Relaxed structures: Ge2Te5

In Ge2Te5, every Te atom was replaced by S or Se. Each began in the structure of Ge2Te5, and the atoms and the lattice relaxed within its symmetry.

Ge2Te5 (C2/m), unstable to distortion according to a learned potential, relaxed in SCAN (VASP):
{"group": "C2/m", "cell": {"a": 13.771, "b": 4.186, "c": 9.663, "beta": 126.01}, "sites": [["Ge", "4i", 0.1246, 0.5, 0.3743], ["Te", "2a", 0, 0, 0], ["Te", "4i", 0.104, 0.5, 0.8962], ["Te", "4i", 0.1293, 0, 0.5683]]}

Ge2S5 (C2/m), unstable to distortion according to a learned potential, relaxed in HSE06 (VASP):
{"group": "C2/m", "cell": {"a": 13.233, "b": 3.491, "c": 8.611, "beta": 119.26}, "sites": [["Ge", "4i", 0.1161, 0.5, 0.3612], ["S", "2a", 0, 0, 0], ["S", "4i", 0.0661, 0.5, 0.8777], ["S", "4i", 0.0868, 0, 0.5365]]}

Ge2S5 (C2/m), unstable to distortion according to a learned potential, relaxed in PBEsol (GPAW):
{"group": "C2/m", "cell": {"a": 12.41, "b": 3.501, "c": 8.196, "beta": 123.01}, "sites": [["Ge", "4i", 0.1223, 0.5, 0.3643], ["S", "2a", 0, 0, 0], ["S", "4i", 0.0876, 0.5, 0.9001], ["S", "4i", 0.0996, 0, 0.554]]}

Ge2S5 (C2/m), unstable to distortion according to a learned potential, relaxed in r2SCAN (VASP):
{"group": "C2/m", "cell": {"a": 13.015, "b": 3.523, "c": 8.561, "beta": 121.49}, "sites": [["Ge", "4i", 0.116, 0.5, 0.3619], ["S", "2a", 0, 0, 0], ["S", "4i", 0.076, 0.5, 0.8887], ["S", "4i", 0.0907, 0, 0.5407]]}

Ge2S5 (C2/m), unstable to distortion according to a learned potential, relaxed in SCAN (VASP):
{"group": "C2/m", "cell": {"a": 12.995, "b": 3.528, "c": 8.529, "beta": 122.62}, "sites": [["Ge", "4i", 0.1171, 0.5, 0.3647], ["S", "2a", 0, 0, 0], ["S", "4i", 0.0787, 0.5, 0.8934], ["S", "4i", 0.092, 0, 0.5444]]}

Ge2Se5 (C2/m), relaxed in PBEsol (GPAW):
{"group": "C2/m", "cell": {"a": 12.679, "b": 3.766, "c": 8.584, "beta": 124.41}, "sites": [["Ge", "4i", 0.1225, 0.5, 0.3639], ["Se", "2a", 0, 0, 0], ["Se", "4i", 0.102, 0.5, 0.9039], ["Se", "4i", 0.117, 0, 0.5647]]}

Ge2Se5 (C2/m), relaxed in r2SCAN (VASP):
{"group": "C2/m", "cell": {"a": 13.157, "b": 3.786, "c": 9.023, "beta": 124.31}, "sites": [["Ge", "4i", 0.1195, 0.5, 0.3668], ["Se", "2a", 0, 0, 0], ["Se", "4i", 0.0912, 0.5, 0.8961], ["Se", "4i", 0.1091, 0, 0.5542]]}

Ge2Se5 (C2/m), relaxed in SCAN (VASP):
{"group": "C2/m", "cell": {"a": 13.002, "b": 3.78, "c": 8.972, "beta": 124.89}, "sites": [["Ge", "4i", 0.1213, 0.5, 0.3674], ["Se", "2a", 0, 0, 0], ["Se", "4i", 0.0946, 0.5, 0.9005], ["Se", "4i", 0.112, 0, 0.5569]]}
